Crystal record: Zn3CdHg4Te8 (Cm)

Zn3CdHg4Te8 was built from CdTe (P63mc) by making a 2 + 2 superlattice of Cd and Hg (0001) planes, then replacing 75% of the Cd by Zn in an ordered pattern.

Structure relaxed by PBEsol in the program Quantum ESPRESSO. Also run on that structure: the hybrid HSE06 (VASP). Relaxed separately: the machine-learned potential PET-OMAD-S.

Computing times, on virtual CPUs of a shared Intel Xeon server
Method | k-points | One run
PBEsol (Quantum ESPRESSO) | 6×6×6 | 9.3 min on 16 CPUs
HSE06 (VASP) | 3×3×3 | not given
PET-OMAD-S | n/a | under 1 s on 1 CPU
One run is the wall time to compute the 16-atom cell from scratch, at fixed geometry with those k-points, plus any analysis of its bands, orbitals and charges, which differs between methods.

Spin-orbit coupling is left out of the properties listed below, though the crystal holds Hg and Te.

data_Zn3CdHg4Te8
_symmetry_space_group_name_H-M 'Cm'
_symmetry_Int_Tables_number 8
_cell_length_a 30.552
_cell_length_b 4.478
_cell_length_c 7.76
_cell_angle_alpha 90
_cell_angle_beta 104.71
_cell_angle_gamma 90
loop_
_atom_site_label
_atom_site_fract_x
_atom_site_fract_y
_atom_site_fract_z
Hg1 0.7491 0 0.4214
Hg2 0.2489 0 0.9093
Zn1 0.001 0 0.6638
Zn2 0.5017 0 0.1716
Zn3 0.1208 0 0.4538
Cd1 0.6216 0 0.9571
Hg3 0.3814 0 0.7146
Hg4 0.8781 0 0.212
Te1 0.5916 0 0.2722
Te2 0.0903 0 0.7433
Te3 0.8439 0 0.5136
Te4 0.3437 0 0.0073
Te5 0.2104 0 0.5421
Te6 0.7162 0 0.0508
Te7 0.4762 0 0.8102
Te8 0.9736 0 0.3057

Zn has 4 Te at 2.64 to 2.71 Å; Cd has 4 Te at 2.80 to 2.82 Å; Hg has 4 Te at 2.79 to 2.82 Å.

Method | Band gap (eV) | Formation energy (eV/atom) | Volume per atom (Å³)
PBEsol | 0.00 | −0.228 | 32.09
HSE06 | 0.74 | n/a | n/a
PET-OMAD-S | n/a | −0.248 | 32.03

It has no band gap in PBEsol.

At 0 K, PET-OMAD-S finds a vibration that is very soft or unstable.